Computed properties of C18Cl12 (C2/c)

C18Cl12 was modelled from C18H12 (C2/c) by replacing H by Cl.

We optimised the atoms and lattice with plane-wave r2SCAN+D3(BJ) in our DFT code, keeping the symmetry. For comparison we relaxed it with the hybrid HSE06+D3 (VASP).

Computing times, on virtual CPUs of a shared AMD EPYC server
Method | k-points | One run
r2SCAN+D3(BJ) (our DFT code) | 3×3×2 | 69 s on 4 CPUs
r2SCAN+D3(BJ) (GPAW) | 3×3×2 | not given
r2SCAN (Quantum ESPRESSO) | 3×3×2 | not given
MGGAC (VASP) | 3×3×2 | not given
HSE06+D3 (VASP) | 2×2×2 | not given
SOGGA11-X (VASP) | 2×2×1 | not given
One run is the wall time to compute the 60-atom cell from scratch, at fixed geometry with those k-points, plus any analysis of its bands, orbitals and charges, which differs between methods. Semilocal runs correct the energies, forces and stresses of HSE06+D3 (VASP) for a coarse k-mesh, and a single run's time leaves them out.

An atom moved by 1.9 Å as the cell relaxed, so its bonds may not be those that it was built with. The formation energy's elemental references include diamond-cubic C. HSE06+D3 (VASP): In tests on layered crystals, this functional mostly had a layer's own lattice within 1%, but put the layers 2 to 3% too far apart. The HSE06+D3 k-mesh is coarse, which can put its gap about 0.05 eV off.

The crystal is monoclinic, C2/c (No. 15), with a = 26.858 Å, b = 7.931 Å, c = 10.440 Å, β = 93.1°. Its sites are Cl 8f (0.2578, 0.040, 0.2271), 8f (0.1875, 0.332, 0.0633), 8f (0.0793, 0.365, 0.1481), 8f (0.0223, 0.700, 0.1012), 8f (0.0688, 0.011, 0.4570), 8f (0.1482, 0.024, 0.7605); C 8f (0.2319, 0.105, 0.3660), 8f (0.2621, 0.190, 0.4628), 8f (0.1847, 0.671, 0.0221), 8f (0.1589, 0.525, 0.0606), 8f (0.1088, 0.534, 0.0844), 8f (0.0823, 0.684, 0.0568), 8f (0.1045, 0.186, 0.4912), 8f (0.1558, 0.195, 0.4647), 8f (0.1811, 0.092, 0.3754).

At 0 K, rVV10 in our DFT code finds no imaginary vibration at the zone centre.

Property | r2SCAN+D3(BJ) | HSE06+D3
Band gap (eV) | 2.10 | 2.82
Formation energy (eV/atom) | −0.041 | n/a
Volume per atom (Å³) | 18.50 | 19.82

In r2SCAN+D3(BJ) the gap is nearly direct; the valence edge is mainly C p and Cl p; the conduction edge is mainly C p. SOGGA11-X typically makes a semiconductor's gap 1.6 eV too wide. The hybrid SOGGA11-X in the program VASP disagrees on the band gap, giving 4.27 eV. Local-orbital LDA in the program CP2K disagrees on the volume per atom, giving 16.91 Å³.